Relaxed structures: Ni6GaAl5

Films of Ni6GaAl5 with (010) faces were cut to different thicknesses. Each has the bulk's composition, and bare surfaces. Indices refer to the conventional cell of the ordered crystal (Cmmm). On the cubic axes of the simpler crystal in which Al and Ga aren't told apart, (010) is of the type {110}. The in-plane lattice was held at the bulk's, and all atoms relaxed.

The (010) surface of Ni6GaAl5 (Cmmm), 6.1 Å film, relaxed in r2SCAN:
12
Lattice="5.7035 0 0 0 4.0592 0 0 0 17.0772" pbc="T T F"
Al 0 2.03 6.396
Al 2.852 2.03 6.441
Ni 1.426 0 6.633
Ni 4.278 0 6.633
Ga 0 0 8.539
Al 2.852 0 8.539
Ni 1.421 2.03 8.539
Ni 4.283 2.03 8.539
Ni 1.426 0 10.444
Ni 4.278 0 10.444
Al 2.852 2.03 10.637
Al 0 2.03 10.681

The (010) surface of Ni6GaAl5 (Cmmm), 6.1 Å film, relaxed in PBEsol:
12
Lattice="5.7083 0 0 0 4.0543 0 0 0 17.0772" pbc="T T F"
Al 0 2.027 6.397
Al 2.854 2.027 6.44
Ni 1.427 0 6.634
Ni 4.282 0 6.634
Ga 0 0 8.539
Al 2.854 0 8.539
Ni 1.42 2.027 8.539
Ni 4.289 2.027 8.539
Ni 1.427 0 10.443
Ni 4.282 0 10.443
Al 2.854 2.027 10.638
Al 0 2.027 10.681

The (010) surface of Ni6GaAl5 (Cmmm), 12.2 Å film, relaxed in r2SCAN:
24
Lattice="5.7035 0 0 0 4.0592 0 0 0 23.1636" pbc="T T F"
Al 0 2.03 6.387
Al 2.852 2.03 6.433
Ni 1.421 0 6.619
Ni 4.282 0 6.619
Ga 0 0 8.542
Al 2.852 0 8.53
Ni 1.424 2.03 8.546
Ni 4.279 2.03 8.546
Ni 1.429 0 10.555
Ni 4.274 0 10.555
Al 0 2.03 10.583
Al 2.852 2.03 10.572
Al 0 0 12.581
Al 2.852 0 12.592
Ni 1.429 2.03 12.609
Ni 4.274 2.03 12.609
Ni 1.424 0 14.618
Ni 4.279 0 14.618
Ga 0 2.03 14.622
Al 2.852 2.03 14.633
Ni 1.421 2.03 16.544
Ni 4.282 2.03 16.544
Al 2.852 0 16.731
Al 0 0 16.777

The (010) surface of Ni6GaAl5 (Cmmm), 12.2 Å film, relaxed in PBEsol:
24
Lattice="5.7083 0 0 0 4.0543 0 0 0 23.1636" pbc="T T F"
Al 0 2.027 6.388
Al 2.854 2.027 6.432
Ni 1.423 0 6.627
Ni 4.286 0 6.627
Ga 0 0 8.548
Al 2.854 0 8.536
Ni 1.424 2.027 8.547
Ni 4.284 2.027 8.547
Ni 1.43 0 10.558
Ni 4.278 0 10.558
Al 0 2.027 10.581
Al 2.854 2.027 10.571
Al 0 0 12.582
Al 2.854 0 12.593
Ni 1.43 2.027 12.606
Ni 4.278 2.027 12.606
Ni 1.424 0 14.617
Ni 4.284 0 14.617
Ga 0 2.027 14.616
Al 2.854 2.027 14.627
Ni 1.423 2.027 16.536
Ni 4.286 2.027 16.536
Al 2.854 0 16.732
Al 0 0 16.776

The (010) surface of Ni6GaAl5 (Cmmm), 18.3 Å film, relaxed in r2SCAN:
36
Lattice="5.7035 0 0 0 4.0592 0 0 0 29.2499" pbc="T T F"
Al 0 2.03 6.386
Al 2.852 2.03 6.428
Ni 1.423 0 6.614
Ni 4.28 0 6.614
Ga 0 0 8.534
Al 2.852 0 8.526
Ni 1.425 2.03 8.545
Ni 4.278 2.03 8.545
Ni 1.428 0 10.55
Ni 4.275 0 10.55
Al 0 2.03 10.581
Al 2.852 2.03 10.57
Al 0 0 12.58
Al 2.852 0 12.586
Ni 1.429 2.03 12.6
Ni 4.275 2.03 12.6
Ni 1.43 0 14.625
Ni 4.274 0 14.625
Ga 0 2.03 14.625
Al 2.852 2.03 14.625
Al 0 0 16.67
Al 2.852 0 16.664
Ni 1.429 2.03 16.65
Ni 4.275 2.03 16.65
Ni 1.428 0 18.7
Ni 4.275 0 18.7
Al 0 2.03 18.669
Al 2.852 2.03 18.68
Ga 0 0 20.715
Al 2.852 0 20.724
Ni 1.425 2.03 20.705
Ni 4.278 2.03 20.705
Ni 1.423 0 22.636
Ni 4.28 0 22.636
Al 2.852 2.03 22.822
Al 0 2.03 22.864

The (010) surface of Ni6GaAl5 (Cmmm), 18.3 Å film, relaxed in PBEsol:
36
Lattice="5.7083 0 0 0 4.0543 0 0 0 29.2499" pbc="T T F"
Al 0 2.027 6.392
Al 2.854 2.027 6.432
Ni 1.424 0 6.627
Ni 4.284 0 6.627
Ga 0 0 8.545
Al 2.854 0 8.536
Ni 1.425 2.027 8.55
Ni 4.283 2.027 8.55
Ni 1.429 0 10.556
Ni 4.279 0 10.556
Al 0 2.027 10.584
Al 2.854 2.027 10.574
Al 0 0 12.584
Al 2.854 0 12.589
Ni 1.429 2.027 12.603
Ni 4.279 2.027 12.603
Ni 1.43 0 14.625
Ni 4.278 0 14.625
Ga 0 2.027 14.625
Al 2.854 2.027 14.625
Ni 1.429 2.027 16.647
Ni 4.279 2.027 16.647
Al 0 0 16.666
Al 2.854 0 16.661
Ni 1.429 0 18.694
Ni 4.279 0 18.694
Al 0 2.027 18.666
Al 2.854 2.027 18.676
Ga 0 0 20.705
Al 2.854 0 20.714
Ni 1.425 2.027 20.7
Ni 4.283 2.027 20.7
Ni 1.424 0 22.623
Ni 4.284 0 22.623
Al 2.854 2.027 22.818
Al 0 2.027 22.858
